Computed properties of MgCd5S3Se3 (P3m1)

The starting structure is that of CdS (P6_3mc), with 1/2 of the S replaced by Se and 1/6 of the Cd replaced by Mg in one ordered arrangement.

How was it computed?
The geometry is from PBE (VASP, 450 eV cutoff) under symmetry constraints. Single-point runs followed with the hybrid HSE06@PBE (GPAW). Values from the machine-learned potential PET-OMAD-S follow a separate relaxation.

Computing times, on virtual CPUs of a shared server
Method | k-points | One run
PBE (VASP) | 7×7×1 | not given
r2SCAN (VASP) | 7×7×1 | not given
HSE06@PBE (GPAW) | 4×4×1 | 2.7 min on 4 CPUs
PET-OMAD-S | n/a | under 1 s on 1 CPU
One run is the wall time to compute the 12-atom cell from scratch, at fixed geometry with those k-points, plus any analysis of its bands, orbitals and charges, which differs between methods.

The formation energy's elemental references include the S8 molecule.

Where are the atoms?
data_MgCd5S3Se3
_symmetry_space_group_name_H-M 'P3m1'
_symmetry_Int_Tables_number 156
_cell_length_a 4.27
_cell_length_b 4.27
_cell_length_c 20.845
_cell_angle_alpha 90
_cell_angle_beta 90
_cell_angle_gamma 120
loop_
_atom_site_label
_atom_site_fract_x
_atom_site_fract_y
_atom_site_fract_z
Mg1 0 0 0.5026
S1 0 0 0.2961
S2 0 0 0.6209
S3 0 0 0.9585
Se1 0.3333 0.6667 0.1257
Se2 0.3333 0.6667 0.4635
Se3 0.3333 0.6667 0.7882
Cd1 0 0 0.1727
Cd2 0.3333 0.6667 0.9968
Cd3 0.3333 0.6667 0.3346
Cd4 0 0 0.8351
Cd5 0.3333 0.6667 0.6593

What does the calculation predict?
Band gap (eV): PBE gives 0.83, HSE06@PBE gives 1.63
Formation energy (eV/atom): PBE gives −0.734, PET-OMAD-S gives −0.708
Volume per atom (Å³): PBE gives 27.43, PET-OMAD-S gives 26.06
Bulk modulus (GPa): PET-OMAD-S gives 54
Harmonic-mean electron mass (m_e): PBE gives 0.112

In PBE the gap is direct; the valence edge is mainly Se p; the conduction edge is mainly Cd s and S s.

What is known of its stability?
At 0 K, PET-OMAD-S finds no imaginary vibration in a supercell of 48 atoms.